Trigonal Ti2PbSnO6 from first principles

Ti2PbSnO6 was built from La2PbSnO6 (R-3; itself made from CaLa2SnO6 by substitution) by replacing La by Ti.

VASP relaxed the cell in PBE, with PBE PAW potentials (O, Ti_sv, Sn_d, Pb_d), a 520 eV cutoff, Gaussian smearing of 0.02 eV, at least 30 steps in each loop of a response to a field. That geometry also served for the hybrid HSE06 (VASP). A copy was also relaxed with the machine-learned potential SevenNet-l3i5.

Computing times, on virtual CPUs of a shared server
Method | k-points | One run
PBE (VASP) | 5×5×5 | 4.7 min on 1 CPU
rSCAN (VASP) | 5×5×5 | 2.5 min on 4 CPUs
HSE06 (VASP) | 3×3×3 | 6.8 min on 6 CPUs
SevenNet-l3i5 | n/a | under 1 s on 1 CPU
One run is the wall time to compute the 10-atom cell from scratch, at fixed geometry with those k-points, plus any analysis of its bands, orbitals and charges, which differs between methods.

The cell's proportions changed by 35% as it relaxed. A machine-learned potential finds that this structure, once disturbed, distorts and gains at least 124 meV per atom. Spin-orbit coupling is left out of the properties listed below, though the crystal holds Pb.

data_Ti2PbSnO6
_symmetry_space_group_name_H-M 'R-3'
_symmetry_Int_Tables_number 148
_cell_length_a 5.558
_cell_length_b 5.558
_cell_length_c 17.846
_cell_angle_alpha 90
_cell_angle_beta 90
_cell_angle_gamma 120
loop_
_atom_site_label
_atom_site_fract_x
_atom_site_fract_y
_atom_site_fract_z
O1 0.3379 0.0767 0.2301
Sn1 0 0 0
Ti1 0 0 0.1853
Pb1 0 0 0.5

Property | Method and value
Band gap (eV) | PBE gives 2.02, HSE06 gives 3.07
Formation energy (eV/atom) | PBE gives −2.160, SevenNet-l3i5 gives −2.141
Volume per atom (Å³) | PBE gives 15.92, SevenNet-l3i5 gives 15.78
Bulk modulus (GPa) | PBE gives 90, SevenNet-l3i5 gives 79

In PBE the gap is indirect; the valence edge is mainly O p and Sn s; the conduction edge is mainly Ti d.

At 0 K, PBE finds a vibration that is very soft or unstable, though local-orbital PBE in the program SIESTA finds no imaginary vibration at the zone centre.